Relaxed structures: RuNi

Biaxial strain was applied to RuNi in the (0001) plane. Positive strain is tensile. Indices refer to the conventional cell of the ordered crystal (R-3m). On the cubic axes of the simpler crystal in which Ni and Ru aren't told apart, (0001) is of the type {111}. The atoms and the rest of the lattice relaxed, so that the only stress is the imposed one.

RuNi (R-3m), -0.75% biaxial strain in the (0001) plane, relaxed in PBE (VASP):
{"group": "R-3m", "cell": {"a": 2.6, "c": 12.676}, "sites": [["Ni", "3a", 0, 0, 0], ["Ru", "3b", 0, 0, 0.5]]}

RuNi (R-3m), +0.75% biaxial strain in the (0001) plane, relaxed in PBE (VASP):
{"group": "R-3m", "cell": {"a": 2.639, "c": 12.565}, "sites": [["Ni", "3a", 0, 0, 0], ["Ru", "3b", 0, 0, 0.5]]}

RuNi (R-3m), +1.5% biaxial strain in the (0001) plane, relaxed in PBE (VASP):
{"group": "R-3m", "cell": {"a": 2.659, "c": 12.51}, "sites": [["Ni", "3a", 0, 0, 0], ["Ru", "3b", 0, 0, 0.5]]}

RuNi (R-3m), +1.5% biaxial strain in the (0001) plane, other dimensions held, relaxed in PBE (VASP):
{"group": "R-3m", "cell": {"a": 2.659, "c": 12.62}, "sites": [["Ni", "3a", 0, 0, 0], ["Ru", "3b", 0, 0, 0.5]]}
